Crystal record: Ca2Ge4AsP3 (Pm)

This crystal was derived from CaGe2P2 (R-3m) by replacing 25% of the P by As in an ordered pattern.

How was it computed?
We optimised the atoms and lattice with plane-wave rVV10 in our DFT code, keeping the symmetry. For comparison we relaxed it with r2SCAN+rVV10 (our DFT code).

Computing times, on virtual CPUs of a shared AMD EPYC server
Method | k-points | One run
rVV10 (our DFT code) | 8×5×4 | 85 s on 1 CPU
r2SCAN+rVV10 (our DFT code) | 8×5×4 | 73 s on 1 CPU
SCAN+rVV10 (VASP) | 8×5×4 | not given
HSE06 (our DFT code) | 8×5×4 | 2 min on 6 CPUs
One run is the wall time to compute the 10-atom cell from scratch, at fixed geometry with those k-points, plus any analysis of its bands, orbitals and charges, which differs between methods.

The formation energy's elemental references include orthorhombic P. The density of states is a broadened average over interpolated bands, and can be 20% or more from the value at the Fermi level itself. The geometry comes from the rVV10 functional, which tends to make lattice constants too large, by up to about 3%.

What does the calculation predict?
Formation energy (eV/atom): rVV10 gives −0.475, r2SCAN+rVV10 gives −0.494
Volume per atom (Å³): rVV10 gives 22.41, r2SCAN+rVV10 gives 20.86
Bulk modulus (GPa): rVV10 gives 47, r2SCAN+rVV10 gives 60
Density of states within 0.4 eV of E_F (states/eV per atom): rVV10 gives 0.09, r2SCAN+rVV10 gives 0.08

It has no band gap in rVV10. It has none in HSE06 either.

What is known of its stability?
At 0 K, rVV10 finds no imaginary vibration at the zone centre. Its rVV10 energy of mixing from CaGe2P2 and CaGe2As2 in the R-3m structure is +3 meV/atom.

Where are the atoms?
The crystal is monoclinic (Pm). Its primitive cell in extended XYZ format, in Å:
10
Lattice="3.9162 0 0 0 -6.773 -0.0037 0 2.2532 -8.4494" pbc="T T T"
As 1.958 1.123 -6.569
P 0 -2.259 -6.571
P 1.958 -5.638 -1.897
P 0 -2.264 -1.873
Ca 0 -6.748 -0.056
Ca 1.958 -3.41 -0.028
Ge 0 -4.507 -3.1
Ge 1.958 -1.137 -3.079
Ge 0 -0.067 -5.308
Ge 1.958 -3.331 -5.337